Relaxed structures: WCr5

In WCr5, a fraction x of the W atoms was replaced by Re. Every composition used one cell of 12 atoms with 2 of these sites, and the atoms and the lattice relaxed.

WCr5 (Cmmm), spin-polarized, relaxed in r2SCAN (doubtful):
{"group": "Cmmm", "cell": {"a": 4.209, "b": 12.658, "c": 2.984}, "sites": [["Cr", "2c", 0, 0.5, 0.5], ["Cr", "4i", 0, 0.3313, 0], ["Cr", "4j", 0, 0.1675, 0.5], ["W", "2a", 0, 0, 0]]}

WCr5 (started in Cmmm), spin-polarized, relaxed in PBEsol (doubtful: it relaxed to a cell whose proportions differ from the given one's by over 8%):
{"group": "P2/m", "cell": {"a": 4.089, "b": 2.891, "c": 6.429, "beta": 108.53}, "sites": [["Cr", "1e", 0.5, 0.5, 0], ["Cr", "2m", 0.3307, 0, 0.6613], ["Cr", "2n", 0.1722, 0.5, 0.3445], ["W", "1a", 0, 0, 0]]}

ReWCr10 (C2/m), spin-polarized, relaxed in PBEsol (doubtful: it relaxed to a cell whose proportions differ from the given one's by over 8%):
{"group": "C2/m", "cell": {"a": 8.163, "b": 5.765, "c": 6.418, "beta": 108.52}, "sites": [["Cr", "4e", 0.25, 0.25, 0], ["Cr", "4i", 0.165, 0, 0.6621], ["Cr", "4i", 0.1661, 0.5, 0.6622], ["Cr", "8j", 0.0858, 0.2494, 0.3431], ["Re", "2a", 0, 0, 0], ["W", "2b", 0, 0.5, 0]]}

ReCr5 (P2/m), spin-polarized, relaxed in r2SCAN (doubtful):
{"group": "P2/m", "cell": {"a": 4.172, "b": 2.946, "c": 6.62, "beta": 108.36}, "sites": [["Cr", "1e", 0.5, 0.5, 0], ["Cr", "2m", 0.333, 0, 0.6661], ["Cr", "2n", 0.1682, 0.5, 0.3363], ["Re", "1a", 0, 0, 0]]}

ReCr5 (P2/m), spin-polarized, relaxed in PBEsol (doubtful: it relaxed to a cell whose proportions differ from the given one's by over 8%):
{"group": "P2/m", "cell": {"a": 4.075, "b": 2.875, "c": 6.396, "beta": 108.55}, "sites": [["Cr", "1e", 0.5, 0.5, 0], ["Cr", "2m", 0.3318, 0, 0.6635], ["Cr", "2n", 0.1713, 0.5, 0.3425], ["Re", "1a", 0, 0, 0]]}
